Relaxed structures: Ge2Si5

The amount of Sn in Ge2Si5 was varied, by putting it in place of one Ge atom (site 2 of 2) in cells of 28 and 14 atoms. In each cell the atoms and the lattice relaxed.

Ge2Si5 (I-4m2), relaxed in HSE06:
{"group": "I-4m2", "cell": {"a": 3.895, "c": 38.471}, "sites": [["Ge", "4e", 0, 0, 0.359], ["Ge", "4f", 0, 0.5, 0.6789], ["Si", "2b", 0, 0, 0.5], ["Si", "2c", 0, 0.5, 0.25], ["Si", "4e", 0, 0, 0.07], ["Si", "4e", 0, 0, 0.2151], ["Si", "4f", 0, 0.5, 0.1049], ["Si", "4f", 0, 0.5, 0.535]]}

Ge2Si5 (I-4m2), relaxed in PBEsol:
{"group": "I-4m2", "cell": {"a": 3.891, "c": 38.38}, "sites": [["Ge", "4e", 0, 0, 0.359], ["Ge", "4f", 0, 0.5, 0.6789], ["Si", "2b", 0, 0, 0.5], ["Si", "2c", 0, 0.5, 0.25], ["Si", "4e", 0, 0, 0.07], ["Si", "4e", 0, 0, 0.2151], ["Si", "4f", 0, 0.5, 0.1049], ["Si", "4f", 0, 0.5, 0.535]]}

Sn substituting for Ge (site 2 of 2) in Ge2Si5 (I-4m2), 12.5% Sn, relaxed in HSE06:
28
Lattice="3.9141 3.9123 0 3.9141 -3.9122 0 1.9571 1.9561 -19.3738" pbc="T T T"
Si 3.914 0 -19.353
Si 3.914 3.912 -19.313
Si 5.863 0.001 -17.991
Si 5.88 3.911 -17.991
Si 1.957 1.956 -16.65
Si 5.871 1.956 -16.645
Si 3.911 1.96 -15.311
Si 7.831 1.953 -15.311
Ge 3.914 0 -13.925
Ge 3.914 3.912 -13.918
Ge 5.87 0.009 -12.468
Ge 5.873 3.903 -12.468
Si 1.957 1.956 -11.099
Si 5.871 1.956 -11.059
Si 3.938 -1.957 -9.741
Si 3.891 1.957 -9.741
Si 3.914 0 -8.402
Si 3.914 3.912 -8.401
Ge 1.957 -0.083 -7.021
Ge 5.871 0.083 -7.021
Sn 1.957 1.956 -5.468
Ge 5.871 1.956 -5.467
Si 3.827 -1.956 -3.976
Si 4.001 1.956 -3.976
Si 3.914 0 -2.644
Si 3.914 3.912 -2.645
Si 1.957 0.024 -1.301
Si 5.872 -0.024 -1.301

Sn substituting for Ge (site 2 of 2) in Ge2Si5 (I-4m2), 12.5% Sn, relaxed in PBEsol:
28
Lattice="3.9089 3.9069 0 3.9089 -3.9069 0 1.9545 1.9535 -19.3381" pbc="T T T"
Si 3.909 0 -19.32
Si 3.909 3.907 -19.272
Si 5.853 0.002 -17.957
Si 5.874 3.905 -17.957
Si 1.954 1.953 -16.62
Si 5.863 1.953 -16.612
Si 7.822 1.949 -15.282
Si 3.905 1.958 -15.282
Ge 3.909 0 -13.901
Ge 3.909 3.907 -13.892
Ge 5.861 0.011 -12.446
Ge 5.866 3.896 -12.446
Si 1.954 1.953 -11.083
Si 5.863 1.953 -11.036
Si 3.935 -1.954 -9.724
Si 3.883 1.954 -9.724
Si 3.909 0 -8.388
Si 3.909 3.907 -8.386
Ge 1.955 -0.086 -7.01
Ge 5.863 0.086 -7.01
Sn 1.954 1.953 -5.458
Ge 5.863 1.953 -5.458
Si 3.819 -1.953 -3.967
Si 3.999 1.953 -3.967
Si 3.909 0 -2.638
Si 3.909 3.907 -2.639
Si 1.954 0.026 -1.298
Si 5.864 -0.026 -1.298

Sn substituting for Ge (site 2 of 2) in Ge2Si5 (I-4m2), 12.5% Sn, relaxed in r2SCAN:
28
Lattice="3.9147 3.9127 0 3.9147 -3.9127 0 1.9573 1.9563 -19.3758" pbc="T T T"
Si 3.915 0 -19.354
Si 3.915 3.913 -19.313
Si 5.863 0.001 -17.99
Si 5.881 3.912 -17.99
Si 1.957 1.956 -16.647
Si 5.872 1.956 -16.641
Si 3.911 1.96 -15.306
Si 7.833 1.953 -15.306
Ge 3.915 0 -13.923
Ge 3.915 3.913 -13.916
Ge 5.87 0.009 -12.47
Ge 5.874 3.904 -12.47
Si 1.957 1.956 -11.103
Si 5.872 1.956 -11.063
Si 3.939 -1.957 -9.744
Si 3.89 1.957 -9.744
Si 3.915 0 -8.402
Si 3.915 3.913 -8.402
Ge 1.957 -0.085 -7.024
Ge 5.872 0.085 -7.024
Sn 1.957 1.956 -5.473
Ge 5.872 1.956 -5.472
Si 3.825 -1.956 -3.981
Si 4.004 1.956 -3.981
Si 3.915 0 -2.648
Si 3.915 3.913 -2.648
Si 1.957 0.024 -1.302
Si 5.872 -0.024 -1.302

Sn substituting for Ge (site 2 of 2) in Ge2Si5 (I-4m2), 25% Sn, relaxed in HSE06:
14
Lattice="0 -3.9318 0 -3.9353 0 0 1.9677 -1.9659 -19.5013" pbc="T T T"
Si 0 -3.932 -19.413
Si -1.968 -3.932 -18.078
Si -1.968 -1.966 -16.741
Si 0 -1.966 -15.411
Ge 0 -3.932 -14.028
Ge -1.968 -3.932 -12.581
Si -1.968 -1.966 -11.197
Si 0 -1.966 -9.866
Si 0 -3.932 -8.533
Ge -1.968 -3.932 -7.166
Sn -1.968 -1.966 -5.507
Si 0 -1.966 -3.904
Si 0 -3.932 -2.585
Si -1.968 -3.932 -1.248

Sn substituting for Ge (site 2 of 2) in Ge2Si5 (I-4m2), 25% Sn, relaxed in PBEsol:
14
Lattice="0 -3.9275 0 -3.9312 0 0 1.9656 -1.9638 -19.4534" pbc="T T T"
Si 0 -3.928 -19.364
Si -1.966 -3.927 -18.032
Si -1.966 -1.964 -16.699
Si 0 -1.964 -15.373
Ge 0 -3.927 -13.994
Ge -1.966 -3.927 -12.551
Si -1.966 -1.964 -11.172
Si 0 -1.964 -9.845
Si 0 -3.927 -8.515
Ge -1.966 -3.927 -7.154
Sn -1.966 -1.964 -5.494
Si 0 -1.964 -3.89
Si 0 -3.928 -2.575
Si -1.966 -3.927 -1.242

Sn substituting for Ge (site 2 of 2) in Ge2Si5 (I-4m2), 25% Sn, relaxed in r2SCAN:
14
Lattice="0 -3.9328 0 -3.9363 0 0 1.9682 -1.9664 -19.5074" pbc="T T T"
Si 0 -3.933 -19.417
Si -1.968 -3.933 -18.079
Si -1.968 -1.966 -16.74
Si 0 -1.966 -15.409
Ge 0 -3.933 -14.029
Ge -1.968 -3.933 -12.586
Si -1.968 -1.966 -11.205
Si 0 -1.966 -9.873
Si 0 -3.933 -8.538
Ge -1.968 -3.933 -7.175
Sn -1.968 -1.966 -5.514
Si 0 -1.966 -3.906
Si 0 -3.933 -2.587
Si -1.968 -3.933 -1.247
